Monoclinic Ge2Bi2Te5 from first principles

This crystal was modelled from Ge2Sb2Te5 (Cm) by replacing Sb by Bi.

How was it computed?
VASP relaxed the cell in PBEsol, with PBE PAW potentials (Ge_d, Te, Bi_d), a 500 eV cutoff, Gaussian smearing of 0.02 eV. That geometry also served for the hybrid HSE06 (VASP). A copy was also relaxed with the machine-learned potential PET-OMat-S.

Computing times, on virtual CPUs of a shared server
Method | k-points | One run
PBEsol (VASP) | 5×5×4 | 2.5 min on 6 CPUs
HSE06 (VASP) | 3×3×2 | 15 min on 8 CPUs
PET-OMat-S | n/a | under 1 s on 1 CPU
One run is the wall time to compute the 9-atom cell from scratch, at fixed geometry with those k-points, plus any analysis of its bands, orbitals and charges, which differs between methods.

A machine-learned potential finds that this structure, once disturbed, distorts and gains at least 6 meV per atom. Spin-orbit coupling is left out of the properties listed below, though the crystal holds Bi and Te.

What does the calculation predict?
Method | Band gap (eV) | Formation energy (eV/atom) | Volume per atom (Å³)
PBEsol | 0.25 | −0.097 | 31.30
HSE06 | 0.43 | n/a | n/a
PET-OMat-S | n/a | −0.114 | 34.15

What has been measured?
A sample of this composition has been made, with a cell that fits P-3m1 (Tian et al., 2026).

What is known of its stability?
At 0 K, PET-OMat-S finds it unstable, with imaginary vibration at the zone centre (down to 70i cm⁻¹).

Where are the atoms?
{"space_group": "Cm (No. 8)", "abc_angstrom": [13.55, 6.097, 9.56], "angles": [90, 134.48, 90], "sites": [["Ge", "2a", 0.488, 0, 0.9826], ["Ge", "2a", 0.0836, 0, 0.3632], ["Bi", "2a", 0.6814, 0, 0.792], ["Bi", "2a", 0.3155, 0, 0.2103], ["Te", "2a", 0.8112, 0, 0.2237], ["Te", "2a", 0.3922, 0, 0.6111], ["Te", "2a", 0.0023, 0, 0.0077], ["Te", "2a", 0.6128, 0, 0.4045], ["Te", "2a", 0.2128, 0, 0.8048]]}